WReTe4 (P-6m2)

WReTe4 was built from WMoTe4 (P-6m2; itself made from MoTe2 by substitution) by replacing Mo by Re.

Method
We optimised the atoms and lattice with plane-wave rev-vdW-DF2 in VASP, keeping the symmetry. We then ran r2SCAN (GPAW) on the result.

Computing times, on virtual CPUs of a shared server
Method | k-points | One run
rev-vdW-DF2 (VASP) | 12×12×3 | not given
r2SCAN (GPAW) | 12×12×3 | 4.3 min on 4 CPUs
One run is the wall time to compute the 6-atom cell from scratch, at fixed geometry with those k-points, plus any analysis of its bands, orbitals and charges, which differs between methods.

A machine-learned potential finds that this structure, once disturbed, distorts and gains at least 60 meV per atom. The density of states is a broadened average over interpolated bands, and can be 20% or more from the value at the Fermi level itself.

Structure
The crystal is hexagonal (P-6m2). Its primitive cell in POSCAR format:
WReTe4
1.0
3.5998 0 0
-1.7999 3.1175 0
0 0 13.7373
Re Te W
1 4 1
Direct
0 0 0
0 0 0.3692
0.3333 0.6667 0.8755
0.3333 0.6667 0.1245
0 0 0.6308
0.3333 0.6667 0.5

Stability
In rev-vdW-DF2 it is unstable against its elements.

Properties
Formation energy (eV/atom): rev-vdW-DF2 gives 0.090
Volume per atom (Å³): rev-vdW-DF2 gives 25.69
Density of states at E_F (states/eV per atom): rev-vdW-DF2 gives 0.59, r2SCAN gives 0.51

It has no band gap in rev-vdW-DF2, and the states at the Fermi level are mainly Re d. In Quantum ESPRESSO, rev-vdW-DF2 gives a formation energy of 0.133 eV/atom. Local-orbital optB88-vdW in the program CP2K disagrees on the volume per atom, giving 27.64 Å³.